Crystal record: CaAg2SiSe4 (I222)

The starting structure is a calculated one, made by putting other elements into a structure from the Materials Project or the Crystallography Open Database and relaxing it with the learned potential PET-OMat.

How was it computed?
HSE06: hybrid DFT (our DFT code), gave the structure
r2SCAN: meta-GGA DFT (our DFT code), relaxed for itself
MACE-MPA-0: machine-learned potential, relaxed for itself

Computing times, on virtual CPUs of a shared AMD EPYC server
Method | k-points | One run
HSE06 (our DFT code) | 3×3×3 | 86 s on 1 CPU
r2SCAN (our DFT code) | 5×5×5 | 71 s on 1 CPU
r2SCAN+D3(BJ) (our DFT code) | 5×5×5 | 42 s on 1 CPU
TM (VASP) | 5×5×5 | not given
HISS (our DFT code) | 3×3×3 | 84 s on 1 CPU
MACE-MPA-0 | n/a | under 1 s on 1 CPU
One run is the wall time to compute the 8-atom cell from scratch, at fixed geometry with those k-points, plus any analysis of its bands, orbitals and charges, which differs between methods. Semilocal runs correct the energies, forces and stresses of HSE06 (our DFT code) and HISS (our DFT code) for a coarse k-mesh, and a single run's time leaves them out.

The HSE06 k-mesh is coarse, which can put its gap about 0.05 eV off.

Where are the atoms?
The crystal is orthorhombic (I222). Its primitive cell in extended XYZ format, in Å:
8
Lattice="-3.519 3.6762 3.8552 3.519 -3.6762 3.8552 3.519 3.6762 -3.8552" pbc="T T T"
Si 0 0 3.855
Ca 3.519 0 0
Se 1.302 1.327 2.532
Se 2.218 2.349 -1.323
Se 1.302 -1.327 5.178
Se 2.218 5.003 1.323
Ag 0 2.145 0
Ag 0 5.207 0

Ca has 4 Se at 2.99 Å; Si has 4 Se at 2.28 Å.

What is known of its stability?
At 0 K, HSE06 finds no imaginary vibration at the zone centre, though MACE-MPA-0 finds it unstable against strain.

What does the calculation predict?
Property | HSE06 | r2SCAN | MACE-MPA-0
Band gap (eV) | 1.01 | 0.49 | n/a
Formation energy (eV/atom) | −0.802 | −0.805 | −0.699
Volume per atom (Å³) | 24.94 | 24.49 | 24.48
Harmonic-mean electron mass (m_e) | n/a | 0.221 | n/a
Harmonic-mean hole mass (m_e) | n/a | 0.33 | n/a

Local-orbital LDA in the program CP2K disagrees on the band gap, giving 0.00 eV. OptB86b-vdW in the program VASP disagrees on the band gap, giving 0.00 eV.